Relaxed structures: NbMo2CrN4

The Cr and Mo atoms of NbMo2CrN4 were arranged in different patterns on the sites that they share. All patterns used one cell of 16 atoms with 6 of these sites, and the atoms and the lattice relaxed.

NbMo2CrN4 (P3m1), P3m1 order with 9% unlike pairs, relaxed in r2SCAN (VASP):
{"group": "P3m1", "cell": {"a": 2.844, "c": 11.129}, "sites": [["Cr", "1a", 0, 0, 0.5034], ["Mo", "1a", 0, 0, 0.7415], ["Mo", "1a", 0, 0, 0.9976], ["N", "1b", "1/3", "2/3", 0.3905], ["N", "1b", "1/3", "2/3", 0.8696], ["N", "1c", "2/3", "1/3", 0.1256], ["N", "1c", "2/3", "1/3", 0.6129], ["Nb", "1a", 0, 0, 0.259]]}

NbMo2CrN4 (P3m1), P3m1 order with 9% unlike pairs, relaxed in PBEsol (VASP):
{"group": "P3m1", "cell": {"a": 2.82, "c": 11.071}, "sites": [["Cr", "1a", 0, 0, 0.4967], ["Mo", "1a", 0, 0, 0.0023], ["Mo", "1a", 0, 0, 0.2584], ["N", "1b", "1/3", "2/3", 0.1306], ["N", "1b", "1/3", "2/3", 0.6088], ["N", "1c", "2/3", "1/3", 0.3872], ["N", "1c", "2/3", "1/3", 0.8747], ["Nb", "1a", 0, 0, 0.7413]]}

NbMo2CrN4 (P3m1), P3m1 order with 9% unlike pairs, relaxed in BEEF-vdW (VASP):
{"group": "P3m1", "cell": {"a": 2.857, "c": 11.188}, "sites": [["Cr", "1a", 0, 0, 0.4966], ["Mo", "1a", 0, 0, 0.0023], ["Mo", "1a", 0, 0, 0.2583], ["N", "1b", "1/3", "2/3", 0.1303], ["N", "1b", "1/3", "2/3", 0.6098], ["N", "1c", "2/3", "1/3", 0.387], ["N", "1c", "2/3", "1/3", 0.8743], ["Nb", "1a", 0, 0, 0.7413]]}

NbMo2CrN4 (P3m1), P3m1 order with 14% unlike pairs, relaxed in r2SCAN (VASP):
{"group": "P3m1", "cell": {"a": 2.845, "c": 22.248}, "sites": [["Cr", "1a", 0, 0, 0.2495], ["Cr", "1a", 0, 0, 0.8771], ["Mo", "1a", 0, 0, 0.3687], ["Mo", "1a", 0, 0, 0.4968], ["Mo", "1a", 0, 0, 0.7578], ["Mo", "1a", 0, 0, 0.9963], ["N", "1b", "1/3", "2/3", 0.1932], ["N", "1b", "1/3", "2/3", 0.4327], ["N", "1b", "1/3", "2/3", 0.6935], ["N", "1b", "1/3", "2/3", 0.9326], ["N", "1c", "2/3", "1/3", 0.0606], ["N", "1c", "2/3", "1/3", 0.3044], ["N", "1c", "2/3", "1/3", 0.5608], ["N", "1c", "2/3", "1/3", 0.8216], ["Nb", "1a", 0, 0, 0.1273], ["Nb", "1a", 0, 0, 0.6272]]}

NbMo2CrN4 (P3m1), P3m1 order with 14% unlike pairs, relaxed in PBEsol (VASP):
{"group": "P3m1", "cell": {"a": 2.821, "c": 22.128}, "sites": [["Cr", "1a", 0, 0, 0.2495], ["Cr", "1a", 0, 0, 0.8771], ["Mo", "1a", 0, 0, 0.3688], ["Mo", "1a", 0, 0, 0.4969], ["Mo", "1a", 0, 0, 0.7576], ["Mo", "1a", 0, 0, 0.9964], ["N", "1b", "1/3", "2/3", 0.1935], ["N", "1b", "1/3", "2/3", 0.4327], ["N", "1b", "1/3", "2/3", 0.6937], ["N", "1b", "1/3", "2/3", 0.9324], ["N", "1c", "2/3", "1/3", 0.0604], ["N", "1c", "2/3", "1/3", 0.3044], ["N", "1c", "2/3", "1/3", 0.5607], ["N", "1c", "2/3", "1/3", 0.8216], ["Nb", "1a", 0, 0, 0.1272], ["Nb", "1a", 0, 0, 0.6271]]}

NbMo2CrN4 (P3m1), P3m1 order with 14% unlike pairs, relaxed in BEEF-vdW (VASP):
{"group": "P3m1", "cell": {"a": 2.858, "c": 22.363}, "sites": [["Cr", "1a", 0, 0, 0.2495], ["Cr", "1a", 0, 0, 0.8771], ["Mo", "1a", 0, 0, 0.3688], ["Mo", "1a", 0, 0, 0.4969], ["Mo", "1a", 0, 0, 0.7576], ["Mo", "1a", 0, 0, 0.9965], ["N", "1b", "1/3", "2/3", 0.1931], ["N", "1b", "1/3", "2/3", 0.4329], ["N", "1b", "1/3", "2/3", 0.6933], ["N", "1b", "1/3", "2/3", 0.9326], ["N", "1c", "2/3", "1/3", 0.0606], ["N", "1c", "2/3", "1/3", 0.3045], ["N", "1c", "2/3", "1/3", 0.5609], ["N", "1c", "2/3", "1/3", 0.8214], ["Nb", "1a", 0, 0, 0.1272], ["Nb", "1a", 0, 0, 0.6271]]}

NbMo2CrN4 (P3m1), P3m1 order with 4% unlike pairs, unstable to distortion according to a learned potential, relaxed in r2SCAN (VASP):
{"group": "P3m1", "cell": {"a": 2.844, "c": 22.261}, "sites": [["Cr", "1a", 0, 0, 0.3812], ["Cr", "1a", 0, 0, 0.492], ["Mo", "1a", 0, 0, 0.0008], ["Mo", "1a", 0, 0, 0.2616], ["Mo", "1a", 0, 0, 0.745], ["Mo", "1a", 0, 0, 0.8729], ["N", "1b", "1/3", "2/3", 0.1974], ["N", "1b", "1/3", "2/3", 0.4372], ["N", "1b", "1/3", "2/3", 0.6811], ["N", "1b", "1/3", "2/3", 0.937], ["N", "1c", "2/3", "1/3", 0.0648], ["N", "1c", "2/3", "1/3", 0.3256], ["N", "1c", "2/3", "1/3", 0.5488], ["N", "1c", "2/3", "1/3", 0.8089], ["Nb", "1a", 0, 0, 0.1311], ["Nb", "1a", 0, 0, 0.6145]]}

NbMo2CrN4 (P3m1), P3m1 order with 4% unlike pairs, unstable to distortion according to a learned potential, relaxed in PBEsol (VASP):
{"group": "P3m1", "cell": {"a": 2.82, "c": 22.148}, "sites": [["Cr", "1a", 0, 0, 0.381], ["Cr", "1a", 0, 0, 0.4922], ["Mo", "1a", 0, 0, 0.0008], ["Mo", "1a", 0, 0, 0.2614], ["Mo", "1a", 0, 0, 0.7451], ["Mo", "1a", 0, 0, 0.873], ["N", "1b", "1/3", "2/3", 0.1975], ["N", "1b", "1/3", "2/3", 0.4372], ["N", "1b", "1/3", "2/3", 0.6814], ["N", "1b", "1/3", "2/3", 0.9369], ["N", "1c", "2/3", "1/3", 0.0646], ["N", "1c", "2/3", "1/3", 0.3256], ["N", "1c", "2/3", "1/3", 0.5486], ["N", "1c", "2/3", "1/3", 0.8091], ["Nb", "1a", 0, 0, 0.131], ["Nb", "1a", 0, 0, 0.6147]]}

NbMo2CrN4 (P3m1), P3m1 order with 4% unlike pairs, unstable to distortion according to a learned potential, relaxed in BEEF-vdW (VASP):
{"group": "P3m1", "cell": {"a": 2.856, "c": 22.38}, "sites": [["Cr", "1a", 0, 0, 0.381], ["Cr", "1a", 0, 0, 0.4923], ["Mo", "1a", 0, 0, 0.0008], ["Mo", "1a", 0, 0, 0.2613], ["Mo", "1a", 0, 0, 0.7451], ["Mo", "1a", 0, 0, 0.873], ["N", "1b", "1/3", "2/3", 0.1971], ["N", "1b", "1/3", "2/3", 0.4373], ["N", "1b", "1/3", "2/3", 0.6813], ["N", "1b", "1/3", "2/3", 0.937], ["N", "1c", "2/3", "1/3", 0.0648], ["N", "1c", "2/3", "1/3", 0.3253], ["N", "1c", "2/3", "1/3", 0.5492], ["N", "1c", "2/3", "1/3", 0.8091], ["Nb", "1a", 0, 0, 0.1309], ["Nb", "1a", 0, 0, 0.6148]]}
